Crystal record: AlRh2Ni (I-4m2)

This crystal was derived from MgRh2Ni (I-4m2) by replacing Mg by Al.

r2SCAN: meta-GGA DFT, gave the structure
HSE06: hybrid DFT, relaxed for itself
PBEsol: plane-wave DFT, relaxed for itself

Computing times, on virtual CPUs of a shared AMD EPYC server
Method | k-points | One run
r2SCAN | 15×15×15 | 2.3 min on 1 CPU
PBEsol | 15×15×15 | 95 s on 1 CPU
HSE06 | 12×12×12 | 60 s on 16 CPUs
One run is the wall time to compute the 4-atom cell from scratch, at fixed geometry with those k-points, plus any analysis of its bands, orbitals and charges, which differs between methods.

r2SCAN tends to overstate a metal's moments. The plasma energy is the unscreened one, from the bands' slopes on the Fermi surface, which was sampled on a fine grid of its own, and not on the k-mesh. It is not the plasmon's energy, which is shifted by transitions between bands. Among metals that have been measured, Drude fits to optical data mostly come within 10% of such values for simple and noble metals. They are up to about 40% lower for transition metals and their compounds, and lower still for strongly correlated ones. The mean over directions is a root mean square. HSE06 tends to make a metal's bands too wide and its moments too large, so a GGA is often nearer to measurement. The spins were started parallel, and another order may lie lower.

The crystal is tetragonal (I-4m2). Its primitive cell in extended XYZ format, in Å:
4
Lattice="-1.8602 1.8602 3.7419 1.8602 -1.8602 3.7419 1.8602 1.8602 -3.7419" pbc="T T T"
Al 0 0 0
Ni 1.86 0 1.871
Rh 0 0 3.742
Rh 0 1.86 1.871

Method | Formation energy (eV/atom) | Spin moment per atom (μB) | Volume per atom (Å³) | Drude plasma energy (mean over directions), in eV
r2SCAN | −0.444 | 0.33 | 12.95 | 3.48
HSE06 | −0.565 | 0.43 | 13.09 | n/a
PBEsol | −0.418 | 0.08 | 12.76 | 3.73

It has no band gap in r2SCAN, and the states at the Fermi level are mainly Rh d and Ni d. It has none in HSE06 either. The machine-learned potential SevenNet-0 has no result, as it relaxes the parent to another structure.

At 0 K, PBEsol finds no imaginary vibration at the zone centre.